Relaxed structures: TiSn4Se10

One point defect at a time was put into TiSn4Se10: Se vacancy (site 5 of 5); Sn vacancy (site 1 of 2); H interstitial. The perfect cell has 45 atoms. Its lattice was held, and the atoms relaxed.

TiSn4Se10 (P-3m1), relaxed in rVV10:
{"group": "P-3m1", "cell": {"a": 3.87, "c": 30.316}, "sites": [["Se", "2d", "1/3", "2/3", 0.047], ["Se", "2d", "1/3", "2/3", 0.2489], ["Se", "2d", "1/3", "2/3", 0.452], ["Se", "2d", "1/3", "2/3", 0.6556], ["Se", "2d", "1/3", "2/3", 0.8587], ["Sn", "2c", 0, 0, 0.1951], ["Sn", "2c", 0, 0, 0.3982], ["Ti", "1a", 0, 0, 0]]}

TiSn4Se10 (P-3m1), relaxed in r2SCAN+rVV10:
{"group": "P-3m1", "cell": {"a": 3.779, "c": 31.005}, "sites": [["Se", "2d", "1/3", "2/3", 0.144], ["Se", "2d", "1/3", "2/3", 0.3471], ["Se", "2d", "1/3", "2/3", 0.5503], ["Se", "2d", "1/3", "2/3", 0.7534], ["Se", "2d", "1/3", "2/3", 0.9541], ["Sn", "2c", 0, 0, 0.1953], ["Sn", "2c", 0, 0, 0.3984], ["Ti", "1a", 0, 0, 0]]}

A neutral Se vacancy (site 5 of 5) in TiSn4Se10 (P-3m1), 45-atom cell, relaxed in r2SCAN+D3(BJ):
44
Lattice="5.6654 3.2709 0 5.6654 -3.2709 0 0 0 -30.9481" pbc="T T T"
Ti 7.545 0.003 -30.885
Se 5.666 -1.153 -29.528
Se 3.784 2.12 -29.526
Se 7.56 2.127 -29.525
Se 3.781 -2.081 -26.49
Se 7.558 -2.08 -26.49
Se 5.669 1.19 -26.49
Sn 5.669 -3.163 -24.901
Sn 3.781 0.108 -24.901
Sn 7.557 0.108 -24.901
Se 1.892 -0.976 -23.311
Se 5.669 -0.975 -23.311
Se 9.446 -0.975 -23.311
Se 3.79 -1.928 -20.194
Se 7.56 -1.949 -20.206
Se 5.665 1.343 -20.194
Sn 5.676 -3.02 -18.6
Sn 7.56 0.248 -18.626
Sn 3.778 0.251 -18.6
Se 1.895 -0.84 -17.003
Se 5.693 -0.836 -17.023
Se 9.427 -0.835 -17.024
Se 4.111 -2.028 -13.975
Se 5.336 1.243 -13.975
Sn 7.556 -0.249 -12.87
Sn 3.995 -0.161 -12.126
Sn 5.453 3.11 -12.126
Se 7.556 1.901 -11.054
Se 5.793 -1.272 -10.661
Se 3.654 1.999 -10.661
Se 1.891 0.861 -7.64
Se 5.675 0.869 -7.645
Se 9.438 0.868 -7.645
Sn 3.78 -0.221 -6.054
Sn 7.557 -0.215 -6.051
Sn 5.668 3.05 -6.053
Se 5.667 -1.305 -4.465
Se 3.781 1.965 -4.465
Se 7.557 1.969 -4.459
Se 1.891 1.024 -1.424
Se 5.673 1.021 -1.421
Se 9.439 1.02 -1.424
Ti 3.772 0.005 -0.023
Ti 11.316 0.003 -0.043

A neutral Se vacancy (site 5 of 5) in TiSn4Se10 (P-3m1), 45-atom cell, relaxed in rVV10:
44
Lattice="5.8057 3.3519 0 5.8057 -3.3519 0 0 0 -30.3159" pbc="T T T"
Ti 7.722 0.033 -30.176
Se 5.807 -1.201 -28.896
Se 3.875 2.159 -28.89
Se 7.753 2.161 -28.883
Se 3.882 -2.14 -25.982
Se 7.749 -2.143 -25.98
Se 5.811 1.212 -25.982
Sn 5.813 -3.246 -24.353
Sn 3.88 0.107 -24.352
Sn 7.749 0.108 -24.355
Se 1.943 -1.003 -22.724
Se 5.816 -0.996 -22.722
Se 9.683 -0.995 -22.722
Se 3.896 -1.953 -19.825
Se 7.749 -1.998 -19.847
Se 5.796 1.399 -19.825
Sn 5.823 -3.076 -18.182
Sn 3.868 0.276 -18.182
Sn 7.749 0.272 -18.243
Se 5.862 -0.829 -16.579
Se 9.635 -0.828 -16.579
Se 1.943 -0.842 -16.544
Se 4.2 -2.058 -13.783
Se 5.48 1.293 -13.783
Sn 7.743 -0.221 -12.687
Sn 4.079 -0.168 -11.874
Sn 5.601 3.184 -11.874
Se 7.743 1.924 -10.762
Se 5.959 -1.29 -10.406
Se 3.721 2.062 -10.406
Se 1.935 0.855 -7.601
Se 5.816 0.869 -7.614
Se 9.665 0.868 -7.613
Sn 3.872 -0.244 -5.979
Sn 7.741 -0.237 -5.975
Sn 5.804 3.107 -5.979
Se 5.804 -1.353 -4.353
Se 3.872 1.998 -4.353
Se 7.741 2.002 -4.343
Se 1.937 0.998 -1.436
Se 5.817 1.024 -1.433
Se 9.662 1.023 -1.436
Ti 5.761 -3.32 -0.106
Ti 3.889 0.05 -0.049

A neutral Se vacancy (site 5 of 5) in TiSn4Se10 (P-3m1), 45-atom cell, relaxed in r2SCAN+rVV10:
44
Lattice="5.6683 3.2726 0 5.6683 -3.2726 0 0 0 -31.0054" pbc="T T T"
Ti 7.552 0.009 -30.963
Se 5.668 -1.148 -29.583
Se 3.783 2.126 -29.583
Se 7.56 2.132 -29.582
Se 3.784 -2.09 -26.528
Se 7.562 -2.09 -26.527
Se 5.672 1.183 -26.528
Sn 5.673 -3.174 -24.937
Sn 3.783 0.099 -24.937
Sn 7.562 0.099 -24.937
Se 1.894 -0.986 -23.345
Se 5.673 -0.985 -23.345
Se 9.452 -0.985 -23.345
Se 7.563 -1.955 -20.231
Se 3.791 -1.934 -20.219
Se 5.666 1.339 -20.219
Sn 7.563 0.243 -18.651
Sn 5.678 -3.026 -18.623
Sn 3.779 0.247 -18.623
Se 1.894 -0.846 -17.026
Se 5.695 -0.84 -17.046
Se 9.43 -0.84 -17.046
Se 4.112 -2.035 -14.004
Se 5.341 1.238 -14.003
Sn 7.561 -0.257 -12.898
Sn 3.995 -0.166 -12.153
Sn 5.458 3.107 -12.154
Se 7.561 1.894 -11.077
Se 5.797 -1.276 -10.688
Se 3.657 1.997 -10.688
Se 1.892 0.874 -7.667
Se 5.678 0.882 -7.672
Se 9.444 0.882 -7.672
Sn 3.782 -0.208 -6.079
Sn 7.561 -0.202 -6.077
Sn 5.671 3.065 -6.079
Se 5.67 -1.293 -4.489
Se 3.783 1.98 -4.489
Se 7.561 1.983 -4.483
Se 1.891 1.029 -1.429
Se 5.673 1.026 -1.427
Se 9.444 1.026 -1.428
Ti 5.659 -3.264 -0.032
Ti 3.778 0.009 -0.019

A neutral Sn vacancy (site 1 of 2) in TiSn4Se10 (P-3m1), 45-atom cell, relaxed in r2SCAN+D3(BJ) (doubtful: the cell's symmetry or starting geometry may have kept it from a lower structure):
{"group": "P31m", "cell": {"a": 6.542, "c": 30.948}, "sites": [["Se", "3c", 0, 0.3333, 0.645], ["Se", "3c", 0, 0.3335, 0.8595], ["Se", "3c", 0, 0.3348, 0.0583], ["Se", "3c", 0, 0.34, 0.4321], ["Se", "3c", 0, 0.3632, 0.2622], ["Se", "3c", 0, 0.6245, 0.3206], ["Se", "3c", 0, 0.6667, 0.5419], ["Se", "3c", 0, 0.6668, 0.7564], ["Se", "3c", 0, 0.6679, 0.966], ["Se", "3c", 0, 0.6998, 0.1635], ["Sn", "1a", 0, 0, 0.385], ["Sn", "1a", 0, 0, 0.5936], ["Sn", "1a", 0, 0, 0.8081], ["Sn", "2b", "1/3", "2/3", 0.2017], ["Sn", "2b", "1/3", "2/3", 0.3788], ["Sn", "2b", "1/3", "2/3", 0.5936], ["Sn", "2b", "1/3", "2/3", 0.808], ["Ti", "1a", 0, 0, 0.0153], ["Ti", "2b", "1/3", "2/3", 0.0108]]}

A neutral Sn vacancy (site 1 of 2) in TiSn4Se10 (P-3m1), 45-atom cell, relaxed in rVV10:
{"group": "P31m", "cell": {"a": 6.704, "c": 30.316}, "sites": [["Se", "3c", 0, 0.2955, 0.8412], ["Se", "3c", 0, 0.3328, 0.0372], ["Se", "3c", 0, 0.333, 0.2474], ["Se", "3c", 0, 0.333, 0.459], ["Se", "3c", 0, 0.3733, 0.6785], ["Se", "3c", 0, 0.6368, 0.7381], ["Se", "3c", 0, 0.6591, 0.5607], ["Se", "3c", 0, 0.6651, 0.9427], ["Se", "3c", 0, 0.6663, 0.1394], ["Se", "3c", 0, 0.6667, 0.3509], ["Sn", "1a", 0, 0, 0.1931], ["Sn", "1a", 0, 0, 0.4049], ["Sn", "1a", 0, 0, 0.6091], ["Sn", "2b", "1/3", "2/3", 0.1934], ["Sn", "2b", "1/3", "2/3", 0.4047], ["Sn", "2b", "1/3", "2/3", 0.6166], ["Sn", "2b", "1/3", "2/3", 0.8019], ["Ti", "1a", 0, 0, 0.9838], ["Ti", "2b", "1/3", "2/3", 0.9931]]}

A neutral Sn vacancy (site 1 of 2) in TiSn4Se10 (P-3m1), 45-atom cell, relaxed in r2SCAN+rVV10 (doubtful: the cell's symmetry or starting geometry may have kept it from a lower structure):
{"group": "P31m", "cell": {"a": 6.545, "c": 31.005}, "sites": [["Se", "3c", 0, 0.3333, 0.6448], ["Se", "3c", 0, 0.3334, 0.8594], ["Se", "3c", 0, 0.3348, 0.0588], ["Se", "3c", 0, 0.3396, 0.4318], ["Se", "3c", 0, 0.3616, 0.262], ["Se", "3c", 0, 0.624, 0.3205], ["Se", "3c", 0, 0.6667, 0.5417], ["Se", "3c", 0, 0.6668, 0.7564], ["Se", "3c", 0, 0.6679, 0.9666], ["Se", "3c", 0, 0.6999, 0.1635], ["Sn", "1a", 0, 0, 0.3845], ["Sn", "1a", 0, 0, 0.5933], ["Sn", "1a", 0, 0, 0.8081], ["Sn", "2b", "1/3", "2/3", 0.2017], ["Sn", "2b", "1/3", "2/3", 0.3786], ["Sn", "2b", "1/3", "2/3", 0.5934], ["Sn", "2b", "1/3", "2/3", 0.808], ["Ti", "1a", 0, 0, 0.0156], ["Ti", "2b", "1/3", "2/3", 0.0115]]}

A neutral H interstitial in TiSn4Se10 (P-3m1), 45-atom cell, relaxed in r2SCAN+D3(BJ):
46
Lattice="5.6654 3.2709 0 5.6654 -3.2709 0 0 0 -30.9481" pbc="T T T"
Ti 3.774 -0.018 -30.942
Se 1.902 -1.064 -29.525
Se 5.68 -1.065 -29.525
Se 9.457 -1.065 -29.525
Se 3.777 -2.146 -26.519
Se 7.552 -2.142 -26.519
Se 5.669 1.13 -26.519
Sn 5.665 -3.233 -24.933
Sn 3.776 0.039 -24.94
Sn 7.554 0.039 -24.933
Se 1.891 -1.051 -23.335
Se 9.443 -1.055 -23.335
Se 5.661 -1.049 -23.342
Se 7.418 -2.063 -20.284
Se 3.785 -2.184 -20.223
Se 5.706 1.144 -20.223
Sn 3.617 0.132 -18.85
Sn 5.644 -3.258 -18.595
Sn 7.566 0.071 -18.595
Se 9.443 -1.084 -17.033
Se 1.918 -1.035 -17.033
Se 5.676 -1.057 -16.921
H 6.667 -1.629 -15.943
Se 3.838 -2.181 -13.883
Se 1.955 1.087 -13.873
Se 5.727 1.09 -13.883
Sn 0.056 -0.004 -12.279
Sn 3.863 -0.014 -12.268
Sn 7.616 0.006 -12.279
Se 1.951 -1.086 -10.697
Se 5.739 -1.098 -10.687
Se 3.835 2.177 -10.697
Se 3.814 -2.169 -7.611
Se 1.926 1.102 -7.61
Se 5.703 1.102 -7.611
Sn 0.036 0.012 -6.017
Sn 3.814 0.012 -6.017
Sn 7.59 0.012 -6.017
Se 1.924 -1.078 -4.431
Se 5.701 -1.078 -4.431
Se 3.813 2.193 -4.431
Se 3.794 -2.157 -1.421
Se 7.571 -2.158 -1.422
Se 5.682 1.113 -1.421
Ti 7.551 -0.019 -0.004
Ti 5.662 3.252 -0.004

A neutral H interstitial in TiSn4Se10 (P-3m1), 45-atom cell, relaxed in rVV10:
46
Lattice="5.8057 3.3519 0 5.8057 -3.3519 0 0 0 -30.3159" pbc="T T T"
Ti 3.862 -0.045 -30.176
Se 1.938 -1.054 -28.882
Se 5.824 -1.054 -28.884
Se 9.687 -1.066 -28.884
Se 3.821 -2.172 -26.025
Se 7.687 -2.16 -26.025
Se 5.763 1.193 -26.025
Sn 5.753 -3.283 -24.399
Sn 3.816 0.073 -24.411
Sn 7.691 0.072 -24.399
Se 9.623 -1.051 -22.754
Se 1.885 -1.045 -22.756
Se 5.741 -1.04 -22.771
Se 7.544 -2.083 -19.988
Se 3.841 -2.211 -19.906
Se 5.804 1.189 -19.906
Sn 3.652 0.164 -18.558
Sn 5.752 -3.32 -18.211
Sn 7.719 0.087 -18.212
Se 1.995 -1.034 -16.632
Se 3.86 2.198 -16.632
Se 5.775 -1.062 -16.504
H 6.786 -1.646 -15.508
Se 3.982 -2.273 -13.679
Se 2.061 1.077 -13.656
Se 5.923 1.089 -13.679
Sn 4.023 -0.056 -12.004
Sn 0.111 -0.04 -12.025
Sn 7.858 -0.028 -12.026
Se 5.938 -1.162 -10.387
Se 2.053 -1.149 -10.401
Se 3.983 2.195 -10.401
Se 3.948 -2.246 -7.55
Se 2.013 1.106 -7.548
Se 5.884 1.107 -7.549
Sn 0.073 -0.008 -5.915
Sn 3.944 -0.008 -5.912
Sn 7.814 -0.008 -5.915
Se 2.005 -1.122 -4.287
Se 5.874 -1.122 -4.288
Se 3.939 2.23 -4.288
Se 3.886 -2.186 -1.415
Se 7.754 -2.197 -1.426
Se 5.834 1.16 -1.424
Ti 7.76 -0.064 -0.062
Ti 5.776 3.299 -0.071

A neutral H interstitial in TiSn4Se10 (P-3m1), 45-atom cell, relaxed in r2SCAN+rVV10:
46
Lattice="5.6683 3.2726 0 5.6683 -3.2726 0 0 0 -31.0054" pbc="T T T"
Ti 3.774 -0.019 -31
Se 1.905 -1.065 -29.578
Se 5.684 -1.065 -29.578
Se 9.463 -1.065 -29.578
Se 3.778 -2.148 -26.563
Se 7.555 -2.143 -26.563
Se 5.671 1.131 -26.563
Sn 5.667 -3.235 -24.975
Sn 3.777 0.039 -24.982
Sn 7.557 0.039 -24.975
Se 1.891 -1.052 -23.375
Se 9.446 -1.055 -23.375
Se 5.662 -1.05 -23.382
Se 3.782 -2.184 -20.261
Se 7.416 -2.062 -20.322
Se 5.705 1.147 -20.261
Sn 3.614 0.134 -18.89
Sn 5.643 -3.258 -18.63
Sn 7.565 0.073 -18.63
Se 9.444 -1.087 -17.068
Se 1.918 -1.033 -17.068
Se 5.673 -1.055 -16.953
H 6.669 -1.63 -15.979
Se 3.843 -2.184 -13.908
Se 1.958 1.086 -13.897
Se 5.733 1.09 -13.908
Sn 0.059 -0.005 -12.302
Sn 3.867 -0.015 -12.291
Sn 7.622 0.005 -12.302
Se 1.955 -1.088 -10.718
Se 5.744 -1.099 -10.708
Se 3.839 2.177 -10.718
Se 3.819 -2.171 -7.627
Se 1.93 1.102 -7.626
Se 5.709 1.102 -7.627
Sn 0.039 0.012 -6.031
Sn 3.818 0.012 -6.031
Sn 7.597 0.012 -6.031
Se 1.928 -1.078 -4.442
Se 5.706 -1.078 -4.442
Se 3.817 2.194 -4.442
Se 3.798 -2.158 -1.423
Se 7.577 -2.159 -1.423
Se 5.687 1.114 -1.423
Ti 7.553 -0.019 -0.002
Ti 5.664 3.254 -0.002
